Cubic ZnZrRuRh from first principles

This crystal was modelled from MgZrRuRh (F-43m) by replacing Mg by Zn.

Our DFT code relaxed the cell in r2SCAN, with our DFT code's soft PAW datasets, plane waves to 500 eV, Gaussian smearing of 0.1 eV. A copy was also relaxed with the hybrid HSE06 (our DFT code).

Computing times, on virtual CPUs of a shared AMD EPYC server
Method | k-points | One run
r2SCAN (our DFT code) | 10×10×10 | 23 s on 1 CPU
r2SCAN-L (VASP) | 10×10×10 | not given
rSCAN (GPAW) | 10×10×10 | not given
HSE06 (our DFT code) | 8×8×8 | 32 s on 4 CPUs
HSEsol (our DFT code) | 8×8×8 | 51 s on 2 CPUs
One run is the wall time to compute the 4-atom cell from scratch, at fixed geometry with those k-points, plus any analysis of its bands, orbitals and charges, which differs between methods.

The plasma energy is the unscreened one, from the bands' slopes on the Fermi surface, which was sampled on a fine grid of its own, and not on the k-mesh. It is not the plasmon's energy, which is shifted by transitions between bands. Among metals that have been measured, Drude fits to optical data mostly come within 10% of such values for simple and noble metals. They are up to about 40% lower for transition metals and their compounds, and lower still for strongly correlated ones. The resistivity is only the part that phonons cause in a perfect, ordered crystal, by the Boltzmann equation with harmonic phonons and no thermal expansion. ABINIT's is scaled to our DFT code's PBEsol plasma energy. In tests, half of 74 compounds measured 1.1 to 2 times r2SCAN's value, or 1.2 to 2.1 times PBEsol's, in part from their defects. A quarter measured more, carbides often several times as much, and a few about a third less than was computed. HSE06 tends to make a metal's bands too wide and its moments too large, so a GGA is often nearer to measurement.

The crystal is cubic (F-43m). Its primitive cell in extended XYZ format, in Å:
4
Lattice="0 3.1286 3.1286 3.1286 0 3.1286 3.1286 3.1286 0" pbc="T T T"
Zn 0 0 0
Zr 3.129 3.129 3.129
Ru 4.693 4.693 4.693
Rh 1.564 1.564 1.564

At 0 K, r2SCAN finds no imaginary vibration in a supercell of 256 atoms.

Formation energy (eV/atom): r2SCAN gives −0.591, HSE06 gives −0.726
Volume per atom (Å³): r2SCAN gives 15.31, HSE06 gives 15.29
Resistivity from phonons at 300 K (mean over directions), in μΩ cm: r2SCAN gives 16.5
Drude plasma energy (mean over directions), in eV: r2SCAN gives 5.14

It has no band gap in r2SCAN. It has none in HSE06 or HSEsol either.